Relaxed structures: SnS

Biaxial strain was applied to SnS in the (001) plane. Positive strain is tensile. The atoms and the rest of the lattice relaxed, so that the only stress is the imposed one.

SnS (Pnma), -0.75% biaxial strain in the (001) plane, relaxed in r2SCAN (VASP):
{"group": "Pnma", "cell": {"a": 11.26, "b": 3.925, "c": 4.597}, "sites": [["S", "4c", 0.1512, 0.75, 0.5141], ["Sn", "4c", 0.1196, 0.25, 0.1397]]}

SnS (Pnma), -0.75% biaxial strain in the (001) plane, relaxed in PBEsol (Quantum ESPRESSO) (doubtful: it relaxed to a cell whose proportions differ from the given one's by over 8%):
{"group": "Pnma", "cell": {"a": 11.018, "b": 3.954, "c": 4.267}, "sites": [["S", "4c", 0.1459, 0.75, 0.5267], ["Sn", "4c", 0.1176, 0.25, 0.1152]]}

SnS (Pnma), -1.5% biaxial strain in the (001) plane, relaxed in r2SCAN (VASP):
{"group": "Pnma", "cell": {"a": 11.175, "b": 3.896, "c": 4.649}, "sites": [["S", "4c", 0.1506, 0.75, 0.5158], ["Sn", "4c", 0.1184, 0.25, 0.1449]]}

SnS (Pnma), -2.25% biaxial strain in the (001) plane, relaxed in r2SCAN (VASP):
{"group": "Pnma", "cell": {"a": 11.09, "b": 3.866, "c": 4.705}, "sites": [["S", "4c", 0.15, 0.75, 0.5174], ["Sn", "4c", 0.1172, 0.25, 0.1499]]}

SnS (Pnma), -2.25% biaxial strain in the (001) plane, relaxed in PBEsol (Quantum ESPRESSO) (doubtful: it relaxed to a cell whose proportions differ from the given one's by over 8%):
{"group": "Pnma", "cell": {"a": 10.851, "b": 3.894, "c": 4.369}, "sites": [["S", "4c", 0.1449, 0.75, 0.5297], ["Sn", "4c", 0.1151, 0.25, 0.1286]]}

SnS (Pnma), -2.25% biaxial strain in the (001) plane, other dimensions held, relaxed in r2SCAN (VASP):
{"group": "Pnma", "cell": {"a": 11.09, "b": 3.866, "c": 4.549}, "sites": [["S", "4c", 0.1493, 0.75, 0.5192], ["Sn", "4c", 0.1171, 0.25, 0.1384]]}

SnS (Pnma), -2.25% biaxial strain in the (001) plane, other dimensions held, relaxed in PBEsol (Quantum ESPRESSO) (doubtful: it relaxed to a cell whose proportions differ from the given one's by over 8%):
{"group": "Pnma", "cell": {"a": 10.851, "b": 3.894, "c": 4.222}, "sites": [["S", "4c", 0.1443, 0.75, 0.529], ["Sn", "4c", 0.1163, 0.25, 0.1099]]}
